Relaxed structures: LaSb

In LaSb, every La atom was replaced by Sc, Y or Sn. Each began in the structure of LaSb, and the atoms and the lattice relaxed within its symmetry.

LaSb (Fm-3m), relaxed in MS2 (GPAW):
{"group": "Fm-3m", "cell": {"a": 6.487}, "sites": [["La", "4a", 0, 0, 0], ["Sb", "4b", 0, 0, 0.5]]}

LaSb (Fm-3m), relaxed in RPBE (SIESTA):
{"group": "Fm-3m", "cell": {"a": 6.615}, "sites": [["La", "4a", 0, 0, 0], ["Sb", "4b", 0, 0, 0.5]]}

ScSb (Fm-3m), relaxed in MS2 (GPAW):
{"group": "Fm-3m", "cell": {"a": 5.842}, "sites": [["Sb", "4b", 0, 0, 0.5], ["Sc", "4a", 0, 0, 0]]}

ScSb (Fm-3m), relaxed in RPBE (SIESTA):
{"group": "Fm-3m", "cell": {"a": 5.957}, "sites": [["Sb", "4b", 0, 0, 0.5], ["Sc", "4a", 0, 0, 0]]}

YSb (Fm-3m), relaxed in MS2 (GPAW):
{"group": "Fm-3m", "cell": {"a": 6.159}, "sites": [["Sb", "4b", 0, 0, 0.5], ["Y", "4a", 0, 0, 0]]}

SnSb (Fm-3m), relaxed in MS2 (GPAW):
{"group": "Fm-3m", "cell": {"a": 6.061}, "sites": [["Sb", "4b", 0, 0, 0.5], ["Sn", "4a", 0, 0, 0]]}

SnSb (Fm-3m), relaxed in RPBE (SIESTA):
{"group": "Fm-3m", "cell": {"a": 6.269}, "sites": [["Sb", "4b", 0, 0, 0.5], ["Sn", "4a", 0, 0, 0]]}

YSb (Fm-3m), held on the lattice of LaSb, relaxed in PBEsol (VASP):
{"group": "Fm-3m", "cell": {"a": 6.452}, "sites": [["Sb", "4b", 0, 0, 0.5], ["Y", "4a", 0, 0, 0]]}

YSb (Fm-3m), held on the lattice of LaSb, relaxed in PBE (GPAW):
{"group": "Fm-3m", "cell": {"a": 6.547}, "sites": [["Sb", "4b", 0, 0, 0.5], ["Y", "4a", 0, 0, 0]]}

YSb (Fm-3m), held on the lattice of LaSb, relaxed in MS2 (GPAW):
{"group": "Fm-3m", "cell": {"a": 6.487}, "sites": [["Sb", "4b", 0, 0, 0.5], ["Y", "4a", 0, 0, 0]]}

YSb (Fm-3m), held on the lattice of LaSb, relaxed in RPBE (SIESTA):
{"group": "Fm-3m", "cell": {"a": 6.614}, "sites": [["Sb", "4b", 0, 0, 0.5], ["Y", "4a", 0, 0, 0]]}
